HfTiAl (P63/mmc)

HfTiAl was derived from Zr2Al (P63/mmc) by replacing 50% of the Zr by Hf in an ordered pattern, then replacing Zr by Ti.

Method
We optimised the atoms and lattice with plane-wave r2SCAN in our DFT code, keeping the symmetry. We then ran RPA@r2SCAN (VASP) on the result. For comparison we relaxed it with the hybrid HSE06 (our DFT code) and PBEsol (our DFT code).

Computing times, on virtual CPUs of a shared AMD EPYC server
Method | k-points | One run
r2SCAN (our DFT code) | 8×8×6 | 24 s on 1 CPU
PBEsol (our DFT code) | 8×8×6 | 17 s on 1 CPU
TPSS (VASP) | 8×8×6 | not given
HSE06 (our DFT code) | 7×7×5 | 38 s on 4 CPUs
RPA@r2SCAN (VASP) | n/a | not given
One run is the wall time to compute the 6-atom cell from scratch, at fixed geometry with those k-points, plus any analysis of its bands, orbitals and charges, which differs between methods. The RPA's time for a cell covers about twenty starts of its program, on the primitive cell and several k-meshes, which count as one run.

The RPA's numerical error is about 5 meV per atom in a crystal with a clear gap and 15 in one without, or at times three times that, so it doesn't resolve smaller differences. HSE06 tends to make a metal's bands too wide and its moments too large, so a GGA is often nearer to measurement. The density of states is a broadened average over interpolated bands, and can be 20% or more from the value at the Fermi level itself.

Structure
The crystal is hexagonal (P63/mmc). Its primitive cell in fractional coordinates:
a, b, c = 4.715, 4.715, 5.674 Å; α, β, γ = 90°, 90°, 120°
Al 0.3333 0.6667 0.75
Al 0.6667 0.3333 0.25
Ti 0 0 0
Ti 0 0 0.5
Hf 0.3333 0.6667 0.25
Hf 0.6667 0.3333 0.75

Properties
Property | r2SCAN | HSE06 | PBEsol | RPA@r2SCAN
Formation energy (eV/atom) | −0.284 | −0.275 | −0.242 | −0.239
Volume per atom (Å³) | 18.21 | 18.26 | 17.83 | n/a
Bulk modulus (GPa) | 120 | 120 | 119 | n/a
Density of states at E_F (states/eV per atom) | 0.97 | 0.73 | 1.11 | n/a
Shear modulus (GPa) | 62 | n/a | 57 | n/a
Debye temperature from elasticity (K) | 357 | n/a | 343 | n/a
Highest phonon at Γ (cm⁻¹) | n/a | n/a | 320 | n/a

It has no band gap in r2SCAN, and the states at the Fermi level are mainly Ti d and Hf d. It has none in HSE06 either.

Stability
At 0 K, PBEsol finds no imaginary vibration at the zone centre.